Relaxed structures: CuIn3

In CuIn3, every In atom was replaced by Al or Sn. Each began in the structure of CuIn3, and the atoms and the lattice relaxed within its symmetry.

CuIn3 (P63/mmc), unstable to distortion according to a learned potential, relaxed in PBEsol (VASP):
{"group": "P6_3/mmc", "cell": {"a": 6.804, "c": 4.363}, "sites": [["Cu", "2d", "1/3", "2/3", 0.75], ["In", "6h", 0.1802, 0.3605, 0.25]]}

CuAl3 (P63/mmc), unstable to distortion according to a learned potential, relaxed in PBEsol (VASP):
{"group": "P6_3/mmc", "cell": {"a": 5.508, "c": 4.501}, "sites": [["Al", "6h", 0.1686, 0.3372, 0.25], ["Cu", "2d", "1/3", "2/3", 0.75]]}

CuSn3 (P63/mmc), unstable to distortion according to a learned potential, relaxed in PBEsol (VASP):
{"group": "P6_3/mmc", "cell": {"a": 7.48, "c": 3.904}, "sites": [["Cu", "2d", "1/3", "2/3", 0.75], ["Sn", "6h", 0.187, 0.3739, 0.25]]}

CuSn3 (P63/mmc), held on the lattice of CuIn3, relaxed in PBEsol (VASP):
{"group": "P6_3/mmc", "cell": {"a": 6.804, "c": 4.363}, "sites": [["Cu", "2d", "1/3", "2/3", 0.75], ["Sn", "6h", 0.1816, 0.3632, 0.25]]}
